Relaxed structures: Ti3Nb

Films of Ti3Nb with (010) faces were cut to different thicknesses. Each has the bulk's composition, and bare surfaces. The in-plane lattice was held at the bulk's, and all atoms relaxed.

Ti3Nb (Amm2), relaxed in r2SCAN (VASP):
{"group": "Amm2", "cell": {"a": 9.152, "b": 3.154, "c": 4.826}, "sites": [["Nb", "2b", 0.5, 0, 0.0689], ["Ti", "2a", 0, 0, 0.9958], ["Ti", "4c", 0.2487, 0, 0.6118]]}

Ti3Nb (Amm2), relaxed in PBEsol (Quantum ESPRESSO):
{"group": "Amm2", "cell": {"a": 8.989, "b": 3.156, "c": 4.734}, "sites": [["Nb", "2b", 0.5, 0, 0.0826], ["Ti", "2a", 0, 0, 0.9959], ["Ti", "4c", 0.2484, 0, 0.605]]}

The (010) surface of Ti3Nb (Amm2), 4.7 Å film, relaxed in r2SCAN (VASP):
12
Lattice="4.8266 0 0 0 9.1638 0 0 0 16.1574" pbc="T T F"
Ti 2.065 0 6.606
Ti 4.479 2.302 6.603
Ti 4.479 6.862 6.603
Nb 2.065 4.582 6.695
Ti 4.479 0 8.079
Ti 2.065 2.24 8.079
Nb 4.479 4.582 8.079
Ti 2.065 6.923 8.079
Nb 2.065 4.582 9.462
Ti 2.065 0 9.551
Ti 4.479 2.302 9.555
Ti 4.479 6.862 9.555

The (010) surface of Ti3Nb (Amm2), 4.7 Å film, relaxed in PBEsol (Quantum ESPRESSO):
12
Lattice="4.7337 0 0 0 8.9895 0 0 0 16.1574" pbc="T T F"
Ti 2.025 0 6.616
Ti 4.392 2.251 6.608
Ti 4.392 6.739 6.608
Nb 2.026 4.495 6.685
Ti 4.392 0 8.079
Ti 2.026 2.207 8.079
Nb 4.393 4.495 8.079
Ti 2.026 6.783 8.079
Ti 2.025 0 9.541
Ti 4.392 2.251 9.549
Nb 2.026 4.495 9.472
Ti 4.392 6.739 9.549

The (010) surface of Ti3Nb (Amm2), 6.3 Å film, relaxed in r2SCAN (VASP):
16
Lattice="4.8266 0 0 0 9.1638 0 0 0 17.7362" pbc="T T F"
Ti 4.479 2.298 6.616
Nb 2.065 4.582 6.608
Ti 4.479 6.866 6.616
Ti 2.065 0 6.686
Nb 4.479 4.582 8.05
Ti 2.065 2.335 8.092
Ti 2.065 6.828 8.092
Ti 4.479 0 8.211
Ti 2.065 0 9.525
Ti 4.479 2.335 9.644
Ti 4.479 6.828 9.644
Nb 2.065 4.582 9.687
Ti 4.479 0 11.051
Ti 2.065 2.298 11.12
Nb 4.479 4.582 11.128
Ti 2.065 6.866 11.12

The (010) surface of Ti3Nb (Amm2), 6.3 Å film, relaxed in PBEsol (Quantum ESPRESSO):
16
Lattice="4.7337 0 0 0 8.9895 0 0 0 17.7362" pbc="T T F"
Ti 4.392 2.252 6.598
Nb 2.026 4.495 6.63
Ti 4.392 6.737 6.598
Ti 2.025 0 6.694
Ti 2.026 2.271 8.088
Nb 4.393 4.495 8.077
Ti 2.026 6.719 8.088
Ti 4.392 0 8.154
Ti 2.026 0 9.582
Ti 4.392 2.271 9.648
Ti 4.392 6.719 9.648
Nb 2.026 4.495 9.659
Ti 4.392 0 11.043
Ti 2.025 2.252 11.138
Nb 4.393 4.495 11.106
Ti 2.025 6.737 11.138

The (010) surface of Ti3Nb (Amm2), 7.9 Å film, relaxed in r2SCAN (VASP):
20
Lattice="4.8266 0 0 0 9.1638 0 0 0 19.3149" pbc="T T F"
Ti 4.429 2.288 6.631
Nb 1.989 4.582 6.637
Ti 4.429 6.875 6.631
Ti 2.291 0 6.659
Nb 4.372 4.582 7.973
Ti 0.068 0 8.11
Ti 1.905 2.297 8.136
Ti 1.905 6.867 8.136
Ti 2.424 0 9.657
Ti 4.321 2.267 9.657
Nb 1.946 4.582 9.657
Ti 4.321 6.897 9.657
Ti 0.068 0 11.205
Ti 1.905 2.297 11.179
Ti 1.905 6.867 11.179
Nb 4.372 4.582 11.342
Ti 2.291 0 12.656
Ti 4.429 2.288 12.684
Nb 1.989 4.582 12.678
Ti 4.429 6.875 12.684

The (010) surface of Ti3Nb (Amm2), 7.9 Å film, relaxed in PBEsol (Quantum ESPRESSO):
20
Lattice="4.7337 0 0 0 8.9895 0 0 0 19.3149" pbc="T T F"
Ti 2.229 0 6.613
Ti 4.349 2.253 6.607
Nb 1.963 4.495 6.636
Ti 4.349 6.737 6.607
Nb 4.304 4.495 7.996
Ti 0.009 0 8.061
Ti 1.892 2.236 8.114
Ti 1.892 6.754 8.114
Ti 2.311 0 9.657
Ti 4.255 2.196 9.657
Nb 1.918 4.495 9.657
Ti 4.255 6.793 9.657
Ti 1.892 2.236 11.201
Ti 1.892 6.754 11.201
Ti 0.009 0 11.254
Nb 4.304 4.495 11.318
Ti 2.229 0 12.702
Ti 4.349 2.253 12.707
Nb 1.963 4.495 12.679
Ti 4.349 6.737 12.707

The (010) surface of Ti3Nb (Amm2), 9.5 Å film, relaxed in r2SCAN (VASP):
24
Lattice="4.8266 0 0 0 9.1638 0 0 0 20.8936" pbc="T T F"
Nb 1.953 4.582 6.595
Ti 2.255 0 6.682
Ti 4.427 2.248 6.654
Ti 4.427 6.916 6.654
Nb 4.36 4.582 7.931
Ti 1.925 2.3 8.128
Ti 1.925 6.864 8.128
Ti 0.062 0 8.216
Nb 1.986 4.582 9.567
Ti 2.479 0 9.693
Ti 4.319 2.333 9.68
Ti 4.319 6.831 9.68
Ti 0.066 0 11.2
Ti 1.906 2.333 11.213
Ti 1.906 6.831 11.213
Nb 4.399 4.582 11.327
Ti 2.475 0 12.678
Ti 4.338 2.3 12.765
Ti 4.338 6.864 12.765
Nb 1.947 4.582 12.962
Ti 4.669 0 14.212
Ti 2.013 2.248 14.239
Ti 2.013 6.916 14.239
Nb 4.367 4.582 14.299

The (010) surface of Ti3Nb (Amm2), 9.5 Å film, relaxed in PBEsol (Quantum ESPRESSO):
24
Lattice="4.7337 0 0 0 8.9895 0 0 0 20.8936" pbc="T T F"
Ti 4.351 2.212 6.635
Nb 1.938 4.495 6.587
Ti 4.351 6.778 6.635
Ti 2.188 0 6.662
Nb 4.291 4.495 7.944
Ti 1.911 2.243 8.115
Ti 1.911 6.746 8.115
Ti 4.722 0 8.188
Nb 1.945 4.495 9.575
Ti 2.396 0 9.71
Ti 4.251 2.294 9.667
Ti 4.251 6.695 9.667
Ti 0.03 0 11.184
Ti 1.884 2.294 11.227
Ti 1.884 6.695 11.227
Nb 4.312 4.495 11.318
Ti 2.356 0 12.706
Ti 4.278 2.243 12.779
Ti 4.278 6.746 12.779
Nb 1.924 4.495 12.95
Ti 4.555 0 14.231
Ti 1.984 2.212 14.258
Nb 4.305 4.495 14.306
Ti 1.984 6.778 14.258
